Relaxed structures: Hf4Mo

The crystal structure of Hf4Mo was changed from R-3m to Fmmm or C2/m. The composition was held, and the atoms and the lattice relaxed within each structure's symmetry.

Hf4Mo (R-3m), relaxed in HSEsol:
{"group": "R-3m", "cell": {"a": 4.89, "c": 14.679}, "sites": [["Hf", "6c", 0, 0, 0.1756], ["Hf", "6c", 0, 0, 0.3948], ["Mo", "3a", 0, 0, 0]]}

Hf4Mo (Fmmm), unstable to distortion according to a learned potential, relaxed in PBEsol:
{"group": "Fmmm", "cell": {"a": 3.265, "b": 5.091, "c": 24.051}, "sites": [["Hf", "8i", 0, 0, 0.197], ["Hf", "8i", 0, 0, 0.412], ["Mo", "4a", 0, 0, 0]]}

Hf4Mo (Fmmm), unstable to distortion according to a learned potential, relaxed in HSE06:
{"group": "Fmmm", "cell": {"a": 3.321, "b": 5.215, "c": 24.288}, "sites": [["Hf", "8i", 0, 0, 0.1968], ["Hf", "8i", 0, 0, 0.4137], ["Mo", "4a", 0, 0, 0]]}

Hf4Mo (Fmmm), unstable to distortion according to a learned potential, relaxed in HSEsol:
{"group": "Fmmm", "cell": {"a": 3.282, "b": 5.164, "c": 24.063}, "sites": [["Hf", "8i", 0, 0, 0.1969], ["Hf", "8i", 0, 0, 0.4134], ["Mo", "4a", 0, 0, 0]]}

Hf4Mo (C2/m), relaxed in PBEsol:
{"group": "C2/m", "cell": {"a": 13.964, "b": 4.781, "c": 3.078, "beta": 102.12}, "sites": [["Hf", "4i", 0.0978, 0.5, 0.3629], ["Hf", "4i", 0.1866, 0, 0.914], ["Mo", "2a", 0, 0, 0]]}

Hf4Mo (C2/m), relaxed in HSE06:
{"group": "C2/m", "cell": {"a": 14.159, "b": 4.84, "c": 3.156, "beta": 102.83}, "sites": [["Hf", "4i", 0.0974, 0.5, 0.3589], ["Hf", "4i", 0.1834, 0, 0.9172], ["Mo", "2a", 0, 0, 0]]}

Hf4Mo (C2/m), relaxed in HSEsol:
{"group": "C2/m", "cell": {"a": 14.044, "b": 4.786, "c": 3.123, "beta": 102.66}, "sites": [["Hf", "4i", 0.0973, 0.5, 0.3605], ["Hf", "4i", 0.1839, 0, 0.918], ["Mo", "2a", 0, 0, 0]]}
